Computed properties of CrPbSi (C2)

CrPbSi was modelled from NbGeSi (C2; itself made from NbGe2 by substitution) by replacing Nb by Cr, then replacing Ge by Pb.

How was it computed?
PBE: plane-wave DFT (VASP), gave the structure
PET-OMat-S: machine-learned potential, relaxed for itself
r2SCAN: meta-GGA DFT (VASP), at the PBE geometry

Computing times, on virtual CPUs of a shared server
Method | k-points | One run
PBE (VASP) | 8×8×5 | 3.1 min on 16 CPUs
r2SCAN (VASP) | 8×8×5 | 14 min on 4 CPUs
HSE06 (VASP) | 4×4×3 | 34 min on 12 CPUs
PET-OMat-S | n/a | under 1 s on 1 CPU
One run is the wall time to compute the 9-atom cell from scratch, at fixed geometry with those k-points, plus any analysis of its bands, orbitals and charges, which differs between methods.

An atom moved by 0.9 Å as the cell relaxed, so its bonds may not be those that it was built with. The cell's proportions changed by 61% as it relaxed. A machine-learned potential finds that this structure, once disturbed, distorts and gains at least 52 meV per atom. The last PBE run on this cell left a force of 0.52 eV/Å and a stress of 1.6 GPa, so it isn't at rest in the electronic state that this run found. That state may be a false one, with values that are far off. The density of states is a broadened average over interpolated bands, and can be 20% or more from the value at the Fermi level itself. The spins were started parallel, and another order may lie lower.

Where are the atoms?
The crystal is monoclinic (C2). Its primitive cell in fractional coordinates:
a, b, c = 6.326, 6.326, 6.543 Å; α, β, γ = 94.71°, 94.71°, 134.52°
Si 0.8326 0.5359 0.1651
Si 0.121 0.879 0.5
Si 0.4641 0.1674 0.8349
Pb 0.6036 0.7832 0.8474
Pb 0.2168 0.3964 0.1526
Pb 0.8342 0.1658 0.5
Cr 0.9854 0.6361 0.8128
Cr 0.5786 0.4214 0.5
Cr 0.3639 0.0146 0.1872

What does the calculation predict?
Property | Method and value
Formation energy (eV/atom) | PBE gives 0.353, PET-OMat-S gives 0.330
Spin moment per atom (μB) | PBE gives 0.67, r2SCAN gives 1.05
Volume per atom (Å³) | PBE gives 20.27, PET-OMat-S gives 20.59
Density of states at E_F (states/eV per atom) | PBE gives 0.87, r2SCAN gives 0.59

It has no band gap in PBE, and the states at the Fermi level are mainly Cr d.

What is known of its stability?
At 0 K, PET-OMat-S finds a vibration that is very soft or unstable. In PBE it is unstable against its elements.